Relaxed structures: TaWMo

Films of TaWMo with (100) faces were cut to different thicknesses. Each has the bulk's composition, and bare surfaces. Indices refer to the conventional cell of the ordered crystal (Fmm2). The in-plane lattice was held at the bulk's, and all atoms relaxed.

TaWMo (Fmm2), relaxed in PBEsol:
{"group": "Fmm2", "cell": {"a": 3.175, "b": 4.538, "c": 13.415}, "sites": [["Mo", "4a", 0, 0, 0.669], ["Ta", "4a", 0, 0, 0.0004], ["W", "4a", 0, 0, 0.3306]]}

The (100) surface of TaWMo (Fmm2), 4.8 Å film, relaxed in PBEsol:
9
Lattice="7.0807 0 0 -1.4541 4.2986 0 0 0 16.1754" pbc="T T F"
Mo 2.445 0.827 6.612
Ta -0.725 2.15 6.588
W 3.2 3.478 6.691
Ta 0.001 0 8.088
W 4.327 1.464 8.088
Mo 1.258 2.821 8.088
W 3.2 3.478 9.485
Mo 2.445 0.827 9.563
Ta -0.725 2.15 9.587

The (100) surface of TaWMo (Fmm2), 6.4 Å film, relaxed in PBEsol:
12
Lattice="7.0807 0 0 -1.4541 4.2986 0 0 0 17.7631" pbc="T T F"
Ta 6.182 2.091 6.488
Mo 2.155 0.729 6.685
W 3.611 3.617 6.696
Mo 1.421 2.876 7.961
Ta 0.065 0.022 8.084
W 4.173 1.412 8.063
Ta -0.663 2.171 9.679
W 3.446 3.561 9.7
Mo 2.148 0.727 9.802
W 4.338 1.467 11.067
Mo 1.428 2.878 11.078
Ta 5.455 4.24 11.275

The (100) surface of TaWMo (Fmm2), 7.9 Å film, relaxed in PBEsol:
15
Lattice="7.0807 0 0 -1.4541 4.2986 0 0 0 19.3508" pbc="T T F"
Ta 6.122 2.071 6.506
Mo 2.21 0.748 6.672
W 3.63 3.623 6.664
Mo 1.401 2.869 8.011
Ta 0.049 0.017 8.058
W 4.179 1.414 8.112
Mo 2.149 0.727 9.675
Ta -0.692 2.161 9.675
W 3.473 3.57 9.675
W 4.179 1.414 11.239
Ta 0.049 0.017 11.293
Mo 1.401 2.869 11.34
Mo 2.21 0.748 12.679
W 3.63 3.623 12.687
Ta 6.122 2.071 12.845
